Relaxed structures: Ru5Pt3

Biaxial strain was applied to Ru5Pt3 in the (0001) plane. Positive strain is tensile. The atoms and the rest of the lattice relaxed, so that the only stress is the imposed one.

Ru5Pt3 (P-6m2), relaxed in PBEsol (VASP):
{"group": "P-6m2", "cell": {"a": 2.71, "c": 17.606}, "sites": [["Pt", "1d", "1/3", "2/3", 0.5], ["Pt", "2i", "2/3", "1/3", 0.3647], ["Ru", "1c", "1/3", "2/3", 0], ["Ru", "2h", "1/3", "2/3", 0.2379], ["Ru", "2i", "2/3", "1/3", 0.121]]}

Ru5Pt3 (P-6m2), -2% biaxial strain in the (0001) plane, relaxed in r2SCAN (VASP):
{"group": "P-6m2", "cell": {"a": 2.671, "c": 18.016}, "sites": [["Pt", "1d", "1/3", "2/3", 0.5], ["Pt", "2i", "2/3", "1/3", 0.3634], ["Ru", "1c", "1/3", "2/3", 0], ["Ru", "2h", "1/3", "2/3", 0.2361], ["Ru", "2i", "2/3", "1/3", 0.1201]]}

Ru5Pt3 (P-6m2), -2% biaxial strain in the (0001) plane, relaxed in PBEsol (VASP):
{"group": "P-6m2", "cell": {"a": 2.656, "c": 17.873}, "sites": [["Pt", "1d", "1/3", "2/3", 0.5], ["Pt", "2i", "2/3", "1/3", 0.3641], ["Ru", "1c", "1/3", "2/3", 0], ["Ru", "2h", "1/3", "2/3", 0.2369], ["Ru", "2i", "2/3", "1/3", 0.1203]]}

Ru5Pt3 (P-6m2), -1% biaxial strain in the (0001) plane, relaxed in r2SCAN (VASP):
{"group": "P-6m2", "cell": {"a": 2.699, "c": 17.879}, "sites": [["Pt", "1d", "1/3", "2/3", 0.5], ["Pt", "2i", "2/3", "1/3", 0.3638], ["Ru", "1c", "1/3", "2/3", 0], ["Ru", "2h", "1/3", "2/3", 0.2366], ["Ru", "2i", "2/3", "1/3", 0.1204]]}

Ru5Pt3 (P-6m2), -1% biaxial strain in the (0001) plane, relaxed in PBEsol (VASP):
{"group": "P-6m2", "cell": {"a": 2.683, "c": 17.743}, "sites": [["Pt", "1d", "1/3", "2/3", 0.5], ["Pt", "2i", "2/3", "1/3", 0.3644], ["Ru", "1c", "1/3", "2/3", 0], ["Ru", "2h", "1/3", "2/3", 0.2373], ["Ru", "2i", "2/3", "1/3", 0.1207]]}

Ru5Pt3 (P-6m2), +1% biaxial strain in the (0001) plane, relaxed in r2SCAN (VASP):
{"group": "P-6m2", "cell": {"a": 2.753, "c": 17.591}, "sites": [["Pt", "1d", "1/3", "2/3", 0.5], ["Pt", "2i", "2/3", "1/3", 0.3645], ["Ru", "1c", "1/3", "2/3", 0], ["Ru", "2h", "1/3", "2/3", 0.2378], ["Ru", "2i", "2/3", "1/3", 0.1212]]}

Ru5Pt3 (P-6m2), +1% biaxial strain in the (0001) plane, relaxed in PBEsol (VASP):
{"group": "P-6m2", "cell": {"a": 2.737, "c": 17.467}, "sites": [["Pt", "1d", "1/3", "2/3", 0.5], ["Pt", "2i", "2/3", "1/3", 0.3651], ["Ru", "1c", "1/3", "2/3", 0], ["Ru", "2h", "1/3", "2/3", 0.2385], ["Ru", "2i", "2/3", "1/3", 0.1214]]}

Ru5Pt3 (P-6m2), +2% biaxial strain in the (0001) plane, relaxed in r2SCAN (VASP):
{"group": "P-6m2", "cell": {"a": 2.78, "c": 17.446}, "sites": [["Pt", "1d", "1/3", "2/3", 0.5], ["Pt", "2i", "2/3", "1/3", 0.3649], ["Ru", "1c", "1/3", "2/3", 0], ["Ru", "2h", "1/3", "2/3", 0.2385], ["Ru", "2i", "2/3", "1/3", 0.1216]]}

Ru5Pt3 (P-6m2), +2% biaxial strain in the (0001) plane, relaxed in PBEsol (VASP):
{"group": "P-6m2", "cell": {"a": 2.764, "c": 17.326}, "sites": [["Pt", "1d", "1/3", "2/3", 0.5], ["Pt", "2i", "2/3", "1/3", 0.3655], ["Ru", "1c", "1/3", "2/3", 0], ["Ru", "2h", "1/3", "2/3", 0.2391], ["Ru", "2i", "2/3", "1/3", 0.1217]]}

Ru5Pt3 (P-6m2), +2% biaxial strain in the (0001) plane, other dimensions held, relaxed in r2SCAN (VASP):
{"group": "P-6m2", "cell": {"a": 2.78, "c": 17.736}, "sites": [["Pt", "1d", "1/3", "2/3", 0.5], ["Pt", "2i", "2/3", "1/3", 0.3638], ["Ru", "1c", "1/3", "2/3", 0], ["Ru", "2h", "1/3", "2/3", 0.2372], ["Ru", "2i", "2/3", "1/3", 0.1211]]}

Ru5Pt3 (P-6m2), +2% biaxial strain in the (0001) plane, other dimensions held, relaxed in PBEsol (VASP):
{"group": "P-6m2", "cell": {"a": 2.764, "c": 17.606}, "sites": [["Pt", "1d", "1/3", "2/3", 0.5], ["Pt", "2i", "2/3", "1/3", 0.3645], ["Ru", "1c", "1/3", "2/3", 0], ["Ru", "2h", "1/3", "2/3", 0.2379], ["Ru", "2i", "2/3", "1/3", 0.1213]]}
